Relaxed structures: NaBaZrBiO6

Biaxial strain was applied to NaBaZrBiO6 in the (001) plane. Positive strain is tensile. The atoms and the rest of the lattice relaxed, so that the only stress is the imposed one.

NaBaZrBiO6 (F-43m), unstable to distortion according to a learned potential, relaxed in PBE (GPAW):
{"group": "F-43m", "cell": {"a": 8.389}, "sites": [["Ba", "4d", 0.25, 0.25, 0.75], ["Bi", "4a", 0, 0, 0], ["Na", "4c", 0.25, 0.25, 0.25], ["O", "24f", 0, 0, 0.2515], ["Zr", "4b", 0, 0, 0.5]]}

NaBaZrBiO6 (F-43m), -2.4% biaxial strain in the (001) plane, relaxed in PBE (GPAW):
{"group": "I-4m2", "cell": {"a": 5.789, "c": 8.49}, "sites": [["Ba", "2d", 0, 0.5, 0.75], ["Bi", "2a", 0, 0, 0], ["Na", "2c", 0, 0.5, 0.25], ["O", "4e", 0, 0, 0.2511], ["O", "8g", 0.2486, 0.2486, 0.5], ["Zr", "2b", 0, 0, 0.5]]}

NaBaZrBiO6 (F-43m), -1.2% biaxial strain in the (001) plane, relaxed in PBE (GPAW):
{"group": "I-4m2", "cell": {"a": 5.861, "c": 8.437}, "sites": [["Ba", "2d", 0, 0.5, 0.75], ["Bi", "2a", 0, 0, 0], ["Na", "2c", 0, 0.5, 0.25], ["O", "4e", 0, 0, 0.2513], ["O", "8g", 0.2486, 0.2486, 0.5], ["Zr", "2b", 0, 0, 0.5]]}

NaBaZrBiO6 (F-43m), +1.2% biaxial strain in the (001) plane, relaxed in PBE (GPAW):
{"group": "I-4m2", "cell": {"a": 6.003, "c": 8.345}, "sites": [["Ba", "2c", 0, 0.5, 0.25], ["Bi", "2a", 0, 0, 0], ["Na", "2d", 0, 0.5, 0.75], ["O", "4e", 0, 0, 0.2517], ["O", "8g", 0.2485, 0.2485, 0.5], ["Zr", "2b", 0, 0, 0.5]]}

NaBaZrBiO6 (F-43m), +2.4% biaxial strain in the (001) plane, relaxed in PBE (GPAW):
{"group": "I-4m2", "cell": {"a": 6.074, "c": 8.305}, "sites": [["Ba", "2d", 0, 0.5, 0.75], ["Bi", "2a", 0, 0, 0], ["Na", "2c", 0, 0.5, 0.25], ["O", "4e", 0, 0, 0.252], ["O", "8g", 0.2484, 0.2484, 0.5], ["Zr", "2b", 0, 0, 0.5]]}

NaBaZrBiO6 (F-43m), +2.4% biaxial strain in the (001) plane, other dimensions held, relaxed in PBE (GPAW):
{"group": "I-4m2", "cell": {"a": 6.074, "c": 8.389}, "sites": [["Ba", "2d", 0, 0.5, 0.75], ["Bi", "2a", 0, 0, 0], ["Na", "2c", 0, 0.5, 0.25], ["O", "4e", 0, 0, 0.252], ["O", "8g", 0.2483, 0.2483, 0.5], ["Zr", "2b", 0, 0, 0.5]]}
